Computed properties of CoNi2Cu (P2/m)

The starting structure is that of Ni (Fm-3m), with 1/4 of the Ni replaced by Co and 1/4 of the Ni replaced by Cu in one ordered arrangement.

How was it computed?
The geometry is from PBEsol (Quantum ESPRESSO, 45 Ry cutoff) under symmetry constraints. Single-point runs followed with LAK (VASP). Values from the machine-learned potential MACE-MPA-0 follow a separate relaxation.

Computing times, on virtual CPUs of a shared server
Method | k-points | One run
PBEsol (Quantum ESPRESSO) | 10×17×10 | 2.1 min on 16 CPUs
LAK (VASP) | 10×17×10 | not given
MACE-MPA-0 | n/a | under 1 s on 1 CPU
One run is the wall time to compute the 4-atom cell from scratch, at fixed geometry with those k-points, plus any analysis of its bands, orbitals and charges, which differs between methods.

The Fermi velocity is from interpolated bands, which at times puts it 10 to 20% too low. The density of states is a broadened average over interpolated bands, and can be 20% or more from the value at the Fermi level itself. Bulk CoNi2Cu was computed with parallel spins. At its relaxed geometry under PBEsol, the lower of two antiparallel starts ends about 25 meV per magnetic atom higher, and no other order was tried. The k-mesh alone can make changes of about 3% in the density of states, so its trend here is hardly resolved.

What does the calculation predict?
Property | PBEsol | MACE-MPA-0 | LAK
Formation energy (eV/atom) | 0.080 | 0.077 | n/a
Spin moment per atom (μB) | 0.71 | n/a | 0.82
Volume per atom (Å³) | 10.60 | 11.19 | n/a
Bulk modulus (GPa) | n/a | 189 | n/a
Density of states at E_F (states/eV per atom) | 1.29 | n/a | 0.66
Mean Fermi velocity (10⁵ m/s) | 2.4 | n/a | 3.8

It has no band gap in PBEsol, and the states at the Fermi level are mainly Ni d and Co d.

What is known of its stability?
At 0 K, MACE-MPA-0 finds no imaginary vibration in a supercell of 64 atoms. In PBEsol it is unstable against its elements.

Where are the atoms?
{"space_group": "P2/m (No. 10)", "abc_angstrom": [4.296, 2.442, 4.317], "angles": [90, 110.57, 90], "sites": [["Co", "1a", 0, 0, 0], ["Ni", "1e", 0.5, 0.5, 0], ["Ni", "1g", 0.5, 0, 0.5], ["Cu", "1f", 0, 0.5, 0.5]]}